Relaxed structures: Pb2ZrTiO6

One point defect at a time was put into Pb2ZrTiO6: Pb vacancy (site 2 of 2); Zr interstitial. The perfect cell has 30 atoms. Its lattice was held, and the atoms relaxed.

A neutral Pb vacancy (site 2 of 2) in Pb2ZrTiO6 (P4mm), 30-atom cell, relaxed in PBE (VASP):
29
Lattice="-4.002 -4.002 0 0 0 -8.9108 8.0039 -4.002 0" pbc="T T T"
Pb -0.248 -3.855 -8.547
Pb 4.028 -7.915 -8.358
Pb 4.021 -4.059 -8.408
O 1.964 -3.985 -7.084
O -0.08 -2.017 -6.891
O 3.919 -2.042 -6.896
O 3.99 -5.963 -6.722
O -2.033 -3.993 -6.694
O 5.962 -3.993 -6.72
Zr 1.904 -5.933 -6.415
Zr 1.909 -2.044 -6.373
Zr 5.994 -5.984 -6.099
O 1.639 -5.492 -4.469
O 1.778 -2.508 -4.424
O -1.867 -1.979 -4.183
Pb 3.933 -3.969 -3.732
Pb 0.35 -3.972 -3.403
O -1.68 -4.089 -2.501
O 3.992 -6.021 -2.298
O 0.155 -5.958 -2.234
Ti 5.912 -5.991 -2.131
O 2.185 -3.953 -2.072
O 5.96 -4.047 -2.105
O 0.132 -2.111 -2.119
Ti 1.992 -1.902 -1.864
Ti 2.133 -6.203 -1.803
O -2.089 -2.308 -0.335
O 2.006 -1.716 -0.111
O 2.143 -6.133 -0.039

A neutral Zr interstitial in Pb2ZrTiO6 (P4mm), 30-atom cell, relaxed in PBE (VASP):
31
Lattice="-4.002 -4.002 0 0 0 -8.9108 8.0039 -4.002 0" pbc="T T T"
O 1.874 -5.914 -8.89
O 5.996 -5.901 -8.761
Pb -0.001 -4.027 -8.537
Pb 4.015 -3.984 -8.541
Pb -0.048 -0.079 -8.467
O 3.926 -6.008 -7.085
O -1.999 -3.998 -6.964
O 0.051 -5.941 -6.893
O 2.031 -4.025 -6.851
O 5.919 -4.001 -6.822
O -0.028 -1.967 -6.795
Zr 2.06 -2.026 -6.559
Zr 5.86 -6.038 -6.487
Zr 2.051 -6.039 -6.326
O 5.283 -6.167 -4.518
O 2.266 -1.985 -4.541
O 2.595 -6.203 -4.371
Pb 0.216 -4.642 -4.224
Pb -0.143 -1.822 -4.181
Pb 3.952 -3.836 -3.69
Zr 4.066 -7.186 -3.239
O -0.006 -5.825 -2.158
O 1.999 -3.841 -2.239
O -2.13 -3.805 -2.101
O 6.174 -3.81 -2.13
O 4.002 -5.628 -1.831
Ti 1.955 -1.864 -1.806
Ti 1.962 -5.824 -1.722
O -0.003 -1.886 -1.746
Ti 6.061 -5.864 -1.633
O 2.081 -1.929 -0.008
